Relaxed structures: Mg5S4Te

Biaxial strain was applied to Mg5S4Te in the (001) plane. Positive strain is tensile. Indices refer to the conventional cell of the ordered crystal (I-4m2). The atoms and the rest of the lattice relaxed, so that the only stress is the imposed one.

Mg5S4Te (I-4m2), relaxed in SG4 (VASP):
{"group": "I-4m2", "cell": {"a": 4.131, "c": 28.452}, "sites": [["Mg", "2b", 0, 0, 0.5], ["Mg", "4e", 0, 0, 0.0932], ["Mg", "4e", 0, 0, 0.3125], ["S", "4f", 0, 0.5, 0.0466], ["S", "4f", 0, 0.5, 0.6401], ["Te", "2c", 0, 0.5, 0.25]]}

Mg5S4Te (I-4m2), relaxed in r2SCAN+D3(BJ)-ATM (our DFT code):
{"group": "I-4m2", "cell": {"a": 4.126, "c": 28.548}, "sites": [["Mg", "2b", 0, 0, 0.5], ["Mg", "4e", 0, 0, 0.0934], ["Mg", "4e", 0, 0, 0.3122], ["S", "4f", 0, 0.5, 0.0467], ["S", "4f", 0, 0.5, 0.6403], ["Te", "2c", 0, 0.5, 0.25]]}

Mg5S4Te (I-4m2), relaxed in LDA (CP2K):
{"group": "I-4m2", "cell": {"a": 4.128, "c": 28.506}, "sites": [["Mg", "2b", 0, 0, 0.5], ["Mg", "4e", 0, 0, 0.0937], ["Mg", "4e", 0, 0, 0.3118], ["S", "4f", 0, 0.5, 0.0468], ["S", "4f", 0, 0.5, 0.6406], ["Te", "2c", 0, 0.5, 0.25]]}

Mg5S4Te (I-4m2), -2% biaxial strain in the (001) plane, relaxed in r2SCAN (our DFT code):
{"group": "I-4m2", "cell": {"a": 4.058, "c": 29.551}, "sites": [["Mg", "2b", 0, 0, 0.5], ["Mg", "4e", 0, 0, 0.0939], ["Mg", "4e", 0, 0, 0.3114], ["S", "4f", 0, 0.5, 0.047], ["S", "4f", 0, 0.5, 0.641], ["Te", "2c", 0, 0.5, 0.25]]}

Mg5S4Te (I-4m2), -2% biaxial strain in the (001) plane, relaxed in PBEsol (our DFT code):
{"group": "I-4m2", "cell": {"a": 4.052, "c": 29.457}, "sites": [["Mg", "2b", 0, 0, 0.5], ["Mg", "4e", 0, 0, 0.0939], ["Mg", "4e", 0, 0, 0.3115], ["S", "4f", 0, 0.5, 0.047], ["S", "4f", 0, 0.5, 0.641], ["Te", "2c", 0, 0.5, 0.25]]}

Mg5S4Te (I-4m2), -2% biaxial strain in the (001) plane, relaxed in SG4 (VASP):
{"group": "I-4m2", "cell": {"a": 4.048, "c": 29.356}, "sites": [["Mg", "2b", 0, 0, 0.5], ["Mg", "4e", 0, 0, 0.0938], ["Mg", "4e", 0, 0, 0.3117], ["S", "4f", 0, 0.5, 0.0469], ["S", "4f", 0, 0.5, 0.6408], ["Te", "2c", 0, 0.5, 0.25]]}

Mg5S4Te (I-4m2), -2% biaxial strain in the (001) plane, relaxed in r2SCAN+D3(BJ)-ATM (our DFT code):
{"group": "I-4m2", "cell": {"a": 4.043, "c": 29.399}, "sites": [["Mg", "2b", 0, 0, 0.5], ["Mg", "4e", 0, 0, 0.0939], ["Mg", "4e", 0, 0, 0.3115], ["S", "4f", 0, 0.5, 0.0469], ["S", "4f", 0, 0.5, 0.641], ["Te", "2c", 0, 0.5, 0.25]]}

Mg5S4Te (I-4m2), -2% biaxial strain in the (001) plane, relaxed in LDA (CP2K):
{"group": "I-4m2", "cell": {"a": 4.045, "c": 29.359}, "sites": [["Mg", "2b", 0, 0, 0.5], ["Mg", "4e", 0, 0, 0.0938], ["Mg", "4e", 0, 0, 0.3113], ["S", "4f", 0, 0.5, 0.0469], ["S", "4f", 0, 0.5, 0.6411], ["Te", "2c", 0, 0.5, 0.25]]}

Mg5S4Te (I-4m2), -1% biaxial strain in the (001) plane, relaxed in r2SCAN (our DFT code):
{"group": "I-4m2", "cell": {"a": 4.099, "c": 29.144}, "sites": [["Mg", "2b", 0, 0, 0.5], ["Mg", "4e", 0, 0, 0.0937], ["Mg", "4e", 0, 0, 0.3117], ["S", "4f", 0, 0.5, 0.0469], ["S", "4f", 0, 0.5, 0.6407], ["Te", "2c", 0, 0.5, 0.25]]}

Mg5S4Te (I-4m2), -1% biaxial strain in the (001) plane, relaxed in PBEsol (our DFT code):
{"group": "I-4m2", "cell": {"a": 4.094, "c": 29.029}, "sites": [["Mg", "2b", 0, 0, 0.5], ["Mg", "4e", 0, 0, 0.0936], ["Mg", "4e", 0, 0, 0.3118], ["S", "4f", 0, 0.5, 0.0468], ["S", "4f", 0, 0.5, 0.6407], ["Te", "2c", 0, 0.5, 0.25]]}

Mg5S4Te (I-4m2), -1% biaxial strain in the (001) plane, relaxed in SG4 (VASP):
{"group": "I-4m2", "cell": {"a": 4.089, "c": 28.916}, "sites": [["Mg", "2b", 0, 0, 0.5], ["Mg", "4e", 0, 0, 0.0935], ["Mg", "4e", 0, 0, 0.3121], ["S", "4f", 0, 0.5, 0.0468], ["S", "4f", 0, 0.5, 0.6405], ["Te", "2c", 0, 0.5, 0.25]]}

Mg5S4Te (I-4m2), -1% biaxial strain in the (001) plane, relaxed in r2SCAN+D3(BJ)-ATM (our DFT code):
{"group": "I-4m2", "cell": {"a": 4.085, "c": 28.983}, "sites": [["Mg", "2b", 0, 0, 0.5], ["Mg", "4e", 0, 0, 0.0936], ["Mg", "4e", 0, 0, 0.3118], ["S", "4f", 0, 0.5, 0.0468], ["S", "4f", 0, 0.5, 0.6407], ["Te", "2c", 0, 0.5, 0.25]]}

Mg5S4Te (I-4m2), -1% biaxial strain in the (001) plane, relaxed in LDA (CP2K):
{"group": "I-4m2", "cell": {"a": 4.086, "c": 28.954}, "sites": [["Mg", "2b", 0, 0, 0.5], ["Mg", "4e", 0, 0, 0.0938], ["Mg", "4e", 0, 0, 0.3114], ["S", "4f", 0, 0.5, 0.0469], ["S", "4f", 0, 0.5, 0.6409], ["Te", "2c", 0, 0.5, 0.25]]}

Mg5S4Te (I-4m2), +1% biaxial strain in the (001) plane, relaxed in r2SCAN (our DFT code):
{"group": "I-4m2", "cell": {"a": 4.182, "c": 28.272}, "sites": [["Mg", "2b", 0, 0, 0.5], ["Mg", "4e", 0, 0, 0.0932], ["Mg", "4e", 0, 0, 0.3125], ["S", "4f", 0, 0.5, 0.0466], ["S", "4f", 0, 0.5, 0.64], ["Te", "2c", 0, 0.5, 0.25]]}

Mg5S4Te (I-4m2), +1% biaxial strain in the (001) plane, relaxed in PBEsol (our DFT code):
{"group": "I-4m2", "cell": {"a": 4.176, "c": 28.105}, "sites": [["Mg", "2b", 0, 0, 0.5], ["Mg", "4e", 0, 0, 0.0931], ["Mg", "4e", 0, 0, 0.3126], ["S", "4f", 0, 0.5, 0.0466], ["S", "4f", 0, 0.5, 0.6399], ["Te", "2c", 0, 0.5, 0.25]]}

Mg5S4Te (I-4m2), +1% biaxial strain in the (001) plane, relaxed in SG4 (VASP):
{"group": "I-4m2", "cell": {"a": 4.172, "c": 27.96}, "sites": [["Mg", "2b", 0, 0, 0.5], ["Mg", "4e", 0, 0, 0.0929], ["Mg", "4e", 0, 0, 0.313], ["S", "4f", 0, 0.5, 0.0465], ["S", "4f", 0, 0.5, 0.6396], ["Te", "2c", 0, 0.5, 0.25]]}

Mg5S4Te (I-4m2), +1% biaxial strain in the (001) plane, relaxed in r2SCAN+D3(BJ)-ATM (our DFT code):
{"group": "I-4m2", "cell": {"a": 4.167, "c": 28.089}, "sites": [["Mg", "2b", 0, 0, 0.5], ["Mg", "4e", 0, 0, 0.0931], ["Mg", "4e", 0, 0, 0.3126], ["S", "4f", 0, 0.5, 0.0466], ["S", "4f", 0, 0.5, 0.6399], ["Te", "2c", 0, 0.5, 0.25]]}

Mg5S4Te (I-4m2), +1% biaxial strain in the (001) plane, relaxed in LDA (CP2K):
{"group": "I-4m2", "cell": {"a": 4.168, "c": 28.066}, "sites": [["Mg", "2b", 0, 0, 0.5], ["Mg", "4e", 0, 0, 0.0933], ["Mg", "4e", 0, 0, 0.3121], ["S", "4f", 0, 0.5, 0.0467], ["S", "4f", 0, 0.5, 0.6402], ["Te", "2c", 0, 0.5, 0.25]]}

Mg5S4Te (I-4m2), +2% biaxial strain in the (001) plane, relaxed in r2SCAN (our DFT code):
{"group": "I-4m2", "cell": {"a": 4.223, "c": 27.804}, "sites": [["Mg", "2b", 0, 0, 0.5], ["Mg", "4e", 0, 0, 0.0928], ["Mg", "4e", 0, 0, 0.3129], ["S", "4f", 0, 0.5, 0.0465], ["S", "4f", 0, 0.5, 0.6396], ["Te", "2c", 0, 0.5, 0.25]]}

Mg5S4Te (I-4m2), +2% biaxial strain in the (001) plane, relaxed in PBEsol (our DFT code):
{"group": "I-4m2", "cell": {"a": 4.218, "c": 27.604}, "sites": [["Mg", "2b", 0, 0, 0.5], ["Mg", "4e", 0, 0, 0.0927], ["Mg", "4e", 0, 0, 0.3131], ["S", "4f", 0, 0.5, 0.0464], ["S", "4f", 0, 0.5, 0.6394], ["Te", "2c", 0, 0.5, 0.25]]}

Mg5S4Te (I-4m2), +2% biaxial strain in the (001) plane, relaxed in SG4 (VASP):
{"group": "I-4m2", "cell": {"a": 4.213, "c": 27.439}, "sites": [["Mg", "2b", 0, 0, 0.5], ["Mg", "4e", 0, 0, 0.0925], ["Mg", "4e", 0, 0, 0.3135], ["S", "4f", 0, 0.5, 0.0463], ["S", "4f", 0, 0.5, 0.6391], ["Te", "2c", 0, 0.5, 0.25]]}

Mg5S4Te (I-4m2), +2% biaxial strain in the (001) plane, relaxed in r2SCAN+D3(BJ)-ATM (our DFT code):
{"group": "I-4m2", "cell": {"a": 4.208, "c": 27.607}, "sites": [["Mg", "2b", 0, 0, 0.5], ["Mg", "4e", 0, 0, 0.0927], ["Mg", "4e", 0, 0, 0.313], ["S", "4f", 0, 0.5, 0.0464], ["S", "4f", 0, 0.5, 0.6394], ["Te", "2c", 0, 0.5, 0.25]]}

Mg5S4Te (I-4m2), +2% biaxial strain in the (001) plane, relaxed in LDA (CP2K):
{"group": "I-4m2", "cell": {"a": 4.21, "c": 27.588}, "sites": [["Mg", "2b", 0, 0, 0.5], ["Mg", "4e", 0, 0, 0.0931], ["Mg", "4e", 0, 0, 0.3124], ["S", "4f", 0, 0.5, 0.0466], ["S", "4f", 0, 0.5, 0.6399], ["Te", "2c", 0, 0.5, 0.25]]}

Mg5S4Te (I-4m2), +2% biaxial strain in the (001) plane, other dimensions held, relaxed in r2SCAN (our DFT code):
{"group": "I-4m2", "cell": {"a": 4.223, "c": 28.718}, "sites": [["Mg", "2b", 0, 0, 0.5], ["Mg", "4e", 0, 0, 0.0932], ["Mg", "4e", 0, 0, 0.3122], ["S", "4f", 0, 0.5, 0.0466], ["S", "4f", 0, 0.5, 0.6401], ["Te", "2c", 0, 0.5, 0.25]]}

Mg5S4Te (I-4m2), +2% biaxial strain in the (001) plane, other dimensions held, relaxed in PBEsol (our DFT code):
{"group": "I-4m2", "cell": {"a": 4.218, "c": 28.579}, "sites": [["Mg", "2b", 0, 0, 0.5], ["Mg", "4e", 0, 0, 0.0932], ["Mg", "4e", 0, 0, 0.3124], ["S", "4f", 0, 0.5, 0.0466], ["S", "4f", 0, 0.5, 0.64], ["Te", "2c", 0, 0.5, 0.25]]}

Mg5S4Te (I-4m2), +2% biaxial strain in the (001) plane, other dimensions held, relaxed in SG4 (VASP):
{"group": "I-4m2", "cell": {"a": 4.213, "c": 28.451}, "sites": [["Mg", "2b", 0, 0, 0.5], ["Mg", "4e", 0, 0, 0.093], ["Mg", "4e", 0, 0, 0.3127], ["S", "4f", 0, 0.5, 0.0465], ["S", "4f", 0, 0.5, 0.6398], ["Te", "2c", 0, 0.5, 0.25]]}

Mg5S4Te (I-4m2), +2% biaxial strain in the (001) plane, other dimensions held, relaxed in r2SCAN+D3(BJ)-ATM (our DFT code):
{"group": "I-4m2", "cell": {"a": 4.208, "c": 28.547}, "sites": [["Mg", "2b", 0, 0, 0.5], ["Mg", "4e", 0, 0, 0.0932], ["Mg", "4e", 0, 0, 0.3123], ["S", "4f", 0, 0.5, 0.0466], ["S", "4f", 0, 0.5, 0.64], ["Te", "2c", 0, 0.5, 0.25]]}

Mg5S4Te (I-4m2), +2% biaxial strain in the (001) plane, other dimensions held, relaxed in LDA (CP2K):
{"group": "I-4m2", "cell": {"a": 4.21, "c": 28.523}, "sites": [["Mg", "2b", 0, 0, 0.5], ["Mg", "4e", 0, 0, 0.0935], ["Mg", "4e", 0, 0, 0.3119], ["S", "4f", 0, 0.5, 0.0468], ["S", "4f", 0, 0.5, 0.6404], ["Te", "2c", 0, 0.5, 0.25]]}
